Relaxed structures: Ni2CuAl

The amount of Si in Ni2CuAl was varied, by putting it in place of one Al atom in cells of 32 and 16 atoms. In each cell the atoms and the lattice relaxed.

Ni2CuAl (R-3m), spin-polarized, relaxed in PBEsol:
{"group": "R-3m", "cell": {"a": 2.587, "c": 47.798}, "sites": [["Al", "6c", 0, 0, 0.3776], ["Cu", "3a", 0, 0, 0], ["Cu", "3b", 0, 0, 0.5], ["Ni", "6c", 0, 0, 0.1253], ["Ni", "6c", 0, 0, 0.2491]]}

Si substituting for Al in Ni2CuAl (R-3m), 12.5% Si, spin-polarized, relaxed in PBEsol:
{"group": "R3m", "cell": {"a": 5.165, "c": 47.672}, "sites": [["Al", "3a", 0, 0, 0.8772], ["Al", "9b", 0.0001, 0.5001, 0.8774], ["Al", "9b", 0.0004, 0.5002, 0.1227], ["Cu", "3a", 0, 0, 0.0001], ["Cu", "3a", 0, 0, 0.5], ["Cu", "9b", 0.0003, 0.5002, 0.0001], ["Cu", "9b", 0.1677, 0.3354, 0.8328], ["Ni", "3a", 0, 0, 0.2508], ["Ni", "3a", 0, 0, 0.3752], ["Ni", "3a", 0, 0, 0.6253], ["Ni", "3a", 0, 0, 0.7492], ["Ni", "9b", 0.0022, 0.5011, 0.7497], ["Ni", "9b", 0.1667, 0.3334, 0.9586], ["Ni", "9b", 0.1667, 0.3335, 0.7082], ["Ni", "9b", 0.1668, 0.3336, 0.5841], ["Si", "3a", 0, 0, 0.1211]]}

Si substituting for Al in Ni2CuAl (R-3m), 12.5% Si, spin-polarized, relaxed in r2SCAN (doubtful):
{"group": "R3m", "cell": {"a": 5.179, "c": 47.878}, "sites": [["Al", "3a", 0, 0, 0.3771], ["Al", "9b", 0.0002, 0.5001, 0.3773], ["Al", "9b", 0.0004, 0.5002, 0.6228], ["Cu", "3a", 0, 0, 0.5001], ["Cu", "3a", 0, 0, 0], ["Cu", "9b", 0.0003, 0.5001, 0.5002], ["Cu", "9b", 0.1677, 0.3353, 0.3328], ["Ni", "3a", 0, 0, 0.1251], ["Ni", "3a", 0, 0, 0.2492], ["Ni", "3a", 0, 0, 0.7507], ["Ni", "3a", 0, 0, 0.8754], ["Ni", "9b", 0.0024, 0.5012, 0.2499], ["Ni", "9b", 0.1667, 0.3335, 0.2083], ["Ni", "9b", 0.1667, 0.3335, 0.4585], ["Ni", "9b", 0.1668, 0.3335, 0.0839], ["Si", "3a", 0, 0, 0.6213]]}

Si substituting for Al in Ni2CuAl (R-3m), 25% Si, spin-polarized, relaxed in PBEsol:
16
Lattice="1.292 -2.2379 0 -1.292 -2.2379 0 0 -1.4919 -31.653" pbc="T T T"
Cu 0 -1.492 -31.553
Si 0 -4.476 -29.536
Ni 0 -2.984 -27.77
Ni 0 -1.492 -25.785
Cu 0 -4.476 -23.808
Ni 0 -2.984 -21.829
Ni 0 -1.492 -19.866
Al 0 -4.476 -17.952
Cu 0 -2.984 -15.84
Al 0 -1.492 -13.728
Ni 0 -4.476 -11.814
Ni 0 -2.984 -9.851
Cu 0 -1.492 -7.872
Ni 0 -4.476 -5.893
Ni 0 -2.984 -3.929
Al 0 -1.492 -2.022

Si substituting for Al in Ni2CuAl (R-3m), 25% Si, spin-polarized, relaxed in r2SCAN (doubtful):
16
Lattice="1.2947 -2.2425 0 -1.2947 -2.2425 0 0 -1.495 -31.783" pbc="T T T"
Cu 0 -1.495 -31.684
Si 0 -4.485 -29.662
Ni 0 -2.99 -27.892
Ni 0 -1.495 -25.898
Cu 0 -4.485 -23.905
Ni 0 -2.99 -21.914
Ni 0 -1.495 -19.939
Al 0 -4.485 -18.023
Cu 0 -2.99 -15.905
Al 0 -1.495 -13.787
Ni 0 -4.485 -11.871
Ni 0 -2.99 -9.896
Cu 0 -1.495 -7.905
Ni 0 -4.485 -5.912
Ni 0 -2.99 -3.939
Al 0 -1.495 -2.024
